Relaxed structures: Ga5AlAs3Sb3

In Ga5AlAs3Sb3, one Ga atom in 10 (site 3 of 3) was replaced by Fe or Pb. All runs used one cell of 24 atoms, in which the atoms and the lattice relaxed.

Fe substituting for Ga (site 3 of 3) in Ga5AlAs3Sb3 (R3), 1 in 10, spin-polarized, relaxed in PBEsol (VASP):
24
Lattice="-7.1358 0 0 -3.5679 -6.1798 0 0 4.1199 13.8201" pbc="T T T"
Sb -4.757 -4.114 2.554
Sb -8.331 -2.063 2.554
Sb -4.752 -0.003 2.554
Ga -7.136 -4.12 3.569
Ga -3.568 -2.06 3.577
Al -7.136 0 3.598
As -7.136 -4.12 6.035
As -3.568 -2.06 6.04
As -7.136 0 6.05
Ga -4.76 -4.116 6.821
Ga -8.327 -2.064 6.821
Ga -4.753 0 6.821
Sb -8.263 -1.939 9.472
Sb -4.893 -0.006 9.472
Sb -1.116 1.945 9.472
Ga -3.568 -2.06 10.453
Al -3.568 2.06 10.48
Fe -7.136 0 10.572
As -3.568 -2.06 12.925
As -7.136 0 12.915
As -3.568 2.06 12.947
Ga -8.32 -2.048 13.717
Ga -4.77 -0.002 13.717
Ga -1.181 2.05 13.717

Pb substituting for Ga (site 3 of 3) in Ga5AlAs3Sb3 (R3), 1 in 10, relaxed in PBEsol (VASP):
24
Lattice="-7.2733 0 0 -3.6366 -6.2988 0 0 4.1992 13.8771" pbc="T T T"
Sb -4.831 -4.212 2.615
Sb -8.483 -2.078 2.615
Sb -4.869 -0.009 2.615
Ga -7.273 -4.199 3.513
Ga -3.637 -2.1 3.542
Al -7.273 0 3.671
As -7.273 -4.199 5.988
As -3.637 -2.1 6.009
As -7.273 0 6.152
Ga -4.875 -4.161 6.756
Ga -8.506 -2.141 6.756
Ga -4.803 0.003 6.756
Sb -8.609 -2.329 9.414
Sb -4.589 0.008 9.414
Sb -1.349 2.321 9.414
Pb -7.273 0 10.424
Ga -3.637 -2.1 10.571
Al -3.637 2.1 10.629
As -3.637 -2.1 13.034
As -3.637 2.1 13.089
As -7.273 0 13.185
Ga -8.504 -2.107 13.834
Ga -4.834 -0.013 13.834
Ga -1.209 2.119 13.834
